Computed properties of Mg2CdTeSe2 (P21)

Mg2CdTeSe2 was built from CdTe (P63mc) by replacing 66.7% of the Cd by Hg in an ordered pattern, then replacing Hg by Mg, then replacing 66.7% of the Te by Se in an ordered pattern.

Method
We optimised the atoms and lattice with plane-wave r2SCAN in our DFT code, keeping the symmetry. We then ran the hybrid HSE06 (our DFT code) on the result. For comparison we relaxed it with PBEsol (our DFT code).

Computing times, on virtual CPUs of a shared AMD EPYC server
Method | k-points | One run
r2SCAN (our DFT code) | 4×4×4 | 2.7 min on 1 CPU
PBEsol (our DFT code) | 4×4×4 | 1.9 min on 1 CPU
r2SCAN+D3(BJ)-ATM (our DFT code) | 4×4×4 | 1.7 min on 1 CPU
mTASK (VASP) | 4×4×4 | not given
HSE06 (our DFT code) | 2×2×2 | 76 s on 1 CPU
DD-r2SCANH (VASP) | 2×2×2 | not given
One run is the wall time to compute the 12-atom cell from scratch, at fixed geometry with those k-points, plus any analysis of its bands, orbitals and charges, which differs between methods. One run of DD-r2SCANH (VASP) leaves out the run for its permittivity.

Spin-orbit coupling is left out of the properties listed below, though the crystal holds Te.

Structure
The crystal is monoclinic, P21 (No. 4), with a = 7.551 Å, b = 7.111 Å, c = 7.562 Å, β = 119.8°. Its sites are Mg 2a (0.853, 0.009, 0.018), 2a (0.501, 0.479, 0.686); Cd 2a (0.155, 0.007, 0.669); Se 2a (0.161, 0.872, 0.002), 2a (0.166, 0.383, 0.673); Te 2a (0.492, 0.372, 0.327).

Stability
At 0 K, r2SCAN finds no imaginary vibration at the zone centre. Its r2SCAN energy of mixing from Mg2CdTe3 and Mg2CdSe3 in the Cmc21 structure is +13 meV/atom.

Properties
Property | r2SCAN | HSE06 | PBEsol
Band gap (eV) | 2.43 | 2.76 | 1.77
Formation energy (eV/atom) | −1.108 | n/a | −0.881
Volume per atom (Å³) | 29.36 | n/a | 28.93
Mean static permittivity | 7.9 | n/a | 8.6
Bulk modulus (GPa) | n/a | n/a | 45
Harmonic-mean electron mass (m_e) | 0.190 | n/a | 0.152

In r2SCAN the gap is direct in this ordered cell; the valence edge is mainly Te p and Se p. mTASK in the program VASP disagrees on the band gap, giving 4.05 eV. The hybrid DD-r2SCANH in the program VASP disagrees on the band gap, giving 3.46 eV.